Crystal record: Ta2TiPdSi4 (Pm)

Ta2TiPdSi4 was derived from Hf2TiPdSi4 (Pm; itself made from TiSi by substitution) by replacing Hf by Ta.

How was it computed?
The geometry is from PBEsol (GPAW, 550 eV cutoff) under symmetry constraints. Values from the machine-learned potential PET-OMAD-S and optB88-vdW (VASP) follow a separate relaxation.

Computing times, on virtual CPUs of a shared Intel Xeon server
Method | k-points | One run
PBEsol (GPAW) | 7×10×6 | 1.9 min on 8 CPUs
optB88-vdW (VASP) | 7×10×6 | not given
PET-OMAD-S | n/a | under 1 s on 1 CPU
One run is the wall time to compute the 8-atom cell from scratch, at fixed geometry with those k-points, plus any analysis of its bands, orbitals and charges, which differs between methods.

The density of states is a broadened average over interpolated bands, and can be 20% or more from the value at the Fermi level itself.

Where are the atoms?
The crystal is monoclinic (Pm). Its primitive cell in fractional coordinates:
a, b, c = 5.157, 3.563, 6.552 Å; α, β, γ = 90°, 100°, 90°
Si 0.9242 0.5 0.6052
Si 0.1474 0 0.4392
Si 0.2964 0 0.8992
Si 0.6243 0.5 0.0535
Ti 0.4264 0.5 0.6416
Pd 0.8089 0 0.8579
Ta 0.6267 0 0.3485
Ta 0.1457 0.5 0.1551

What does the calculation predict?
Formation energy (eV/atom): PBEsol gives −0.462, PET-OMAD-S gives −0.483, optB88-vdW gives −0.303
Volume per atom (Å³): PBEsol gives 14.82, PET-OMAD-S gives 14.77, optB88-vdW gives 15.38
Bulk modulus (GPa): PET-OMAD-S gives 160
Density of states at E_F (states/eV per atom): PBEsol gives 0.39, optB88-vdW gives 0.41

It has no band gap in PBEsol, and the states at the Fermi level are mainly Ta d and Ti d. r2SCAN+rVV10 in the program VASP has no result, as its relaxation didn't settle in 14 steps. r2SCAN in the program GPAW has no result, as its relaxation didn't settle in 14 steps.

What is known of its stability?
At 0 K, PET-OMAD-S finds it unstable, with imaginary vibration in a supercell of 64 atoms (down to 59i cm⁻¹).